CaV2PdO8 (P-3)

CaV2PdO8 was built from BaV2PdO8 (P-3) by replacing Ba by Ca.

We optimised the atoms and lattice with plane-wave r2SCAN in our DFT code, keeping the symmetry. We then ran the hybrid HSE06 (our DFT code) on the result. For comparison we relaxed it with PBEsol (our DFT code).

Computing times, on virtual CPUs of a shared AMD EPYC server
Method | k-points | One run
r2SCAN (our DFT code) | 5×5×3 | 31 s on 1 CPU
PBEsol (our DFT code) | 5×5×3 | 28 s on 1 CPU
r2SCAN+D3(BJ)-ATM (our DFT code) | 5×5×3 | 20 s on 1 CPU
TASK (VASP) | 5×5×3 | not given
HISS (our DFT code) | 3×3×2 | 46 s on 1 CPU
HSE06 (our DFT code) | 3×3×2 | 40 s on 1 CPU
One run is the wall time to compute the 12-atom cell from scratch, at fixed geometry with those k-points, plus any analysis of its bands, orbitals and charges, which differs between methods.

The crystal is trigonal (P-3). Its primitive cell in POSCAR format:
CaV2PdO8
1.0
0 -4.6085 2.6607
0 4.6085 2.6607
-6.523 0 0
O V Pd Ca
8 2 1 1
Direct
0.3333 0.6667 0.9944
0.6667 0.3333 0.0056
0.0728 0.3129 0.3077
0.9272 0.6871 0.6923
0.6871 0.7599 0.3077
0.3129 0.2401 0.6923
0.2401 0.9272 0.3077
0.7599 0.0728 0.6923
0.3333 0.6667 0.2432
0.6667 0.3333 0.7568
0 0 0.5
0 0 0

Ca has 6 O at 2.51 Å; V has 4 O at 1.62 to 1.74 Å; Pd has 6 O at 1.96 Å.

Property | Method and value
Band gap (eV) | r2SCAN gives 2.16, HSE06 gives 3.45, PBEsol gives 1.77
Formation energy (eV/atom) | r2SCAN gives −2.131, PBEsol gives −2.005
Volume per atom (Å³) | r2SCAN gives 13.33, PBEsol gives 13.45
Bulk modulus (GPa) | PBEsol gives 39
Harmonic-mean electron mass (m_e) | r2SCAN gives 2.783
Harmonic-mean hole mass (m_e) | PBEsol gives 3.59

In r2SCAN the gap is indirect; the valence edge is mainly O p and Pd d; the conduction edge is mainly Pd d, O p and V d. In VASP, PBEsol gives a harmonic-mean hole mass of 4.04 m_e (while in our DFT code it gives 3.59 m_e).

At 0 K, r2SCAN finds it unstable, with imaginary vibration at the zone centre (down to 52i cm⁻¹).